Computed properties of CoPtO3 (Cmmm)

This crystal was derived from CuPtO3 (Cmmm) by replacing Cu by Co.

How was it computed?
VASP relaxed the cell in r2SCAN, with PBE PAW potentials (O, Co, Pt), a 520 eV cutoff, Gaussian smearing of 0.1 eV. A copy was also relaxed with PBEsol (VASP).

Computing times, on virtual CPUs of a shared Intel Xeon server
Method | k-points | One run
r2SCAN (VASP) | 6×6×11 | 16 min on 16 CPUs
PBEsol (VASP) | 6×6×11 | 3.4 min on 2 CPUs
TPSS (VASP) | 6×6×11 | 7.9 min on 8 CPUs
HSE06 (VASP) | 4×4×6 | 69 min on 16 CPUs
One run is the wall time to compute the 10-atom cell from scratch, at fixed geometry with those k-points, plus any analysis of its bands, orbitals and charges, which differs between methods.

r2SCAN tends to overstate a metal's moments. r2SCAN often misses the gap of magnetic compounds like this one. Optical values are for the mean permittivity over polarisations, from direct transitions, broadened by 0.1 eV or more, and lack excitons, local fields and phonons. They have a k-mesh of their own (8×8×16), which can leave them a few per cent off. Free electrons have Gaussian fillings of 0.2 eV here, and an assumed damping of 0.1 eV. In tests on known metals, the reflectance of orange or red light was typically 5 points off, but up to 30 in coloured ones such as copper and gold. Where d or f shells are partly filled, semilocal DFT can put their empty levels several eV too low, or make an insulator a metal, and the spectrum is then far off. In tests on known crystals, the index and extinction at 193 nm were typically 0.1 off, and at times 0.6. Bulk CoPtO3 was computed with parallel spins. At its relaxed geometry under PBEsol, one antiparallel start ends about 50 meV per magnetic atom higher, and no other order was tried.

Where are the atoms?
The crystal is orthorhombic (Cmmm). Its primitive cell in extended XYZ format, in Å:
10
Lattice="3.4317 -4.8984 0 3.4317 4.8984 0 0 0 3.167" pbc="T T T"
O 3.432 -3.519 1.583
O 3.432 3.519 1.583
O 4.794 -1.228 0
O 2.069 1.228 0
O 4.794 1.228 0
O 2.069 -1.228 0
Co 0 0 0
Co 3.432 0 0
Pt 1.716 2.449 1.583
Pt 1.716 -2.449 1.583

What does the calculation predict?
Property | Method and value
Formation energy (eV/atom) | r2SCAN gives −0.875, PBEsol gives −0.717
Spin moment per atom (μB) | r2SCAN gives 0.40, PBEsol gives 0.36
Volume per atom (Å³) | r2SCAN gives 10.65, PBEsol gives 10.39
Reflectance at 589 nm (%) | r2SCAN gives 38.1, PBEsol gives 38.6
Refractive index at 589 nm | r2SCAN gives 3.48, PBEsol gives 2.92
Extinction coefficient at 193 nm | r2SCAN gives 1.55, PBEsol gives 1.52

It has no band gap in r2SCAN, and the states at the Fermi level are mainly Co d. PBEsol+DMFT in the program w2dynamics has no result, as its Monte Carlo chains stayed in different states.